Nb2SeS (Cm)

This crystal was built from NbS (P-6m2) by making a 2 + 2 superlattice of S and Se (10-10) planes, then rearranging the Se and S atoms into a pattern of space group Cm.

VASP relaxed the cell in r2SCAN, with PBE PAW potentials (S, Se, Nb_sv), a 450 eV cutoff, Gaussian smearing of 0.1 eV. A copy was also relaxed with PBEsol (VASP) and the machine-learned potential SevenNet-l3i5.

Computing times, on virtual CPUs of a shared Intel Xeon server
Method | k-points | One run
r2SCAN (VASP) | 6×6×6 | not given
PBEsol (VASP) | 6×6×6 | not given
SevenNet-l3i5 | n/a | under 1 s on 1 CPU
PBEsol+DMFT (w2dynamics) | 8×8×4 | 24 min on 16 CPUs
One run is the wall time to compute the 16-atom cell from scratch, at fixed geometry with those k-points, plus any analysis of its bands, orbitals and charges, which differs between methods. DMFT's k-points and times are for primitive cells, which can have fewer atoms, and one run covers its bands and all the iterations of its loop.

The formation energy's elemental references include the S8 molecule. The density of states is a broadened average over interpolated bands, and can be 20% or more from the value at the Fermi level itself.

The crystal is monoclinic, Cm (No. 8), with a = 6.727 Å, b = 6.806 Å, c = 12.199 Å, β = 106.0°. Its sites are Se 2a (0.538, 0, 0.0823), 2a (0.045, 0, 0.0829), 2a (0.789, 0, 0.5786), 2a (0.160, 0, 0.8264); S 2a (0.288, 0, 0.5761), 2a (0.915, 0, 0.3295), 2a (0.414, 0, 0.3301), 2a (0.664, 0, 0.8234); Nb 4b (0.243, 0.258, 0.9854), 4b (0.493, 0.250, 0.4862), 4b (0.131, 0.250, 0.2614), 4b (0.375, 0.245, 0.7482).

Formation energy (eV/atom): r2SCAN gives −0.862, PBEsol gives −0.862, SevenNet-l3i5 gives −0.711
Volume per atom (Å³): r2SCAN gives 16.78, PBEsol gives 16.28, SevenNet-l3i5 gives 17.31
Bulk modulus (GPa): SevenNet-l3i5 gives 138
Density of states within 0.4 eV of E_F (states/eV per atom): r2SCAN gives 0.61, PBEsol gives 0.63

It has no band gap in r2SCAN, and the states at the Fermi level are mainly Nb d. The tight-binding model GFN1-xTB disagrees on the density of states within 0.4 eV of E_F, giving 1.86 states/eV per atom. Dynamical mean-field theory (PBEsol+DMFT in w2dynamics; U = 3 eV and J = 0.48 eV on Nb d; a static U of 3 eV on S p and 3 eV on Se p) describes the paramagnet at 600 K. Such results depend on U and J, and some true Mott insulators stay metals. The paramagnet is a Fermi liquid. It has a mass enhancement of 1.1 and no large unscreened d moment.

At 0 K, SevenNet-l3i5 finds no imaginary vibration in a supercell of 64 atoms. In r2SCAN another ordering, of space group Pmm2, lies 31 meV/atom lower.